Crystal record: Cr2Pt6B (Fm-3m)

The starting structure is a calculated one from the Alexandria database (agm002257203).

How was it computed?
Structure relaxed by PBEsol in our DFT code. Relaxed separately: the machine-learned potential MACE-MPA-0 and r2SCAN (our DFT code).

Computing times, on virtual CPUs of a shared AMD EPYC server
Method | k-points | One run
PBEsol (our DFT code) | 7×7×7 | 39 s on 1 CPU
r2SCAN (our DFT code) | 7×7×7 | 30 s on 1 CPU
MS-PBEl (VASP) | 7×7×7 | not given
MACE-MPA-0 | n/a | under 1 s on 1 CPU
PBEsol+DMFT (w2dynamics) | 8×8×8 | not given
One run is the wall time to compute the 9-atom cell from scratch, at fixed geometry with those k-points, plus any analysis of its bands, orbitals and charges, which differs between methods. DMFT's k-points and times are for primitive cells, which can have fewer atoms, and one run covers its bands and all the iterations of its loop.

The density of states is a broadened average over interpolated bands, and can be 20% or more from the value at the Fermi level itself. Bulk Cr2Pt6B was computed with parallel spins. At its relaxed geometry under PBEsol, the lower of two antiparallel starts ends about 40 meV per magnetic atom higher, and no other order was tried.

Where are the atoms?
data_Cr2Pt6B
_symmetry_space_group_name_H-M 'Fm-3m'
_symmetry_Int_Tables_number 225
_cell_length_a 7.989
_cell_length_b 7.989
_cell_length_c 7.989
_cell_angle_alpha 90
_cell_angle_beta 90
_cell_angle_gamma 90
loop_
_atom_site_label
_atom_site_fract_x
_atom_site_fract_y
_atom_site_fract_z
B1 0 0 0
Cr1 0.25 0.25 0.25
Pt1 0 0 0.2577

What is known of its stability?
At 0 K, PBEsol finds no imaginary vibration at the zone centre.

What does the calculation predict?
Property | Method and value
Formation energy (eV/atom) | PBEsol gives −0.191, MACE-MPA-0 gives −0.215, r2SCAN gives −0.340
Spin moment per atom (μB) | PBEsol gives 0.79, r2SCAN gives 0.82
Volume per atom (Å³) | PBEsol gives 14.16, MACE-MPA-0 gives 14.73, r2SCAN gives 14.48
Bulk modulus (GPa) | PBEsol gives 239, MACE-MPA-0 gives 217, r2SCAN gives 223
Density of states at E_F (states/eV per atom) | PBEsol gives 0.78, r2SCAN gives 0.79

It has no band gap in PBEsol, and the states at the Fermi level are mainly Pt d and Cr d. With 10×10×10 k-points in place of 7×7×7, PBEsol gives a density of states at E_F of 0.86 states/eV per atom. Dynamical mean-field theory (PBEsol+DMFT in w2dynamics; U = 4.5 eV and J = 0.7 eV on Cr d) describes the paramagnet at 600 K. Such results depend on U and J. The paramagnet is a bad metal, in which d electrons of Cr scatter too strongly to form quasiparticles, so it has no mass enhancement. It has unscreened d moments of up to 4.0 μB.